Orthorhombic Ni2HfSi from first principles

This crystal was built from Ni2GeSi (Pmc21; itself made from NiGe by substitution) by replacing Ge by Hf.

How was it computed?
VASP relaxed the cell in r2SCAN, with PBE PAW potentials (Si, Ni, Hf_pv), a 500 eV cutoff, Gaussian smearing of 0.1 eV. A copy was also relaxed with the machine-learned potential MACE-MPA-0.

Computing times, on virtual CPUs of a shared Intel Xeon server
Method | k-points | One run
r2SCAN (VASP) | 11×6×7 | 11 min on 2 CPUs
LAK (VASP) | 11×6×7 | 17 min on 2 CPUs
MACE-MPA-0 | n/a | under 1 s on 1 CPU
One run is the wall time to compute the 8-atom cell from scratch, at fixed geometry with those k-points, plus any analysis of its bands, orbitals and charges, which differs between methods.

An atom moved by 1.0 Å as the cell relaxed, so its bonds may not be those that it was built with. The cell's proportions changed by 25% as it relaxed. The properties listed below are for a state with no moment on Ni. The density of states is a broadened average over interpolated bands, and can be 20% or more from the value at the Fermi level itself.

Where are the atoms?
data_Ni2HfSi
_symmetry_space_group_name_H-M 'Pmma'
_symmetry_Int_Tables_number 51
_cell_length_a 4.666
_cell_length_b 3.772
_cell_length_c 6.074
_cell_angle_alpha 90
_cell_angle_beta 90
_cell_angle_gamma 90
loop_
_atom_site_label
_atom_site_fract_x
_atom_site_fract_y
_atom_site_fract_z
Si1 0 0 0.5
Ni1 0.25 0.5 0.3956
Ni2 0.25 0 0.1291
Hf1 0.75 0.5 0.167

What is known of its stability?
At 0 K, MACE-MPA-0 finds it unstable, with imaginary vibration at the zone centre (down to 64i cm⁻¹).

What does the calculation predict?
Method | Formation energy (eV/atom) | Volume per atom (Å³) | Bulk modulus (GPa) | Density of states at E_F (states/eV per atom)
r2SCAN | −0.596 | 13.36 | n/a | 0.50
MACE-MPA-0 | −0.566 | 13.58 | 174 | n/a

It has no band gap in r2SCAN, and the states at the Fermi level are mainly Ni d and Hf d.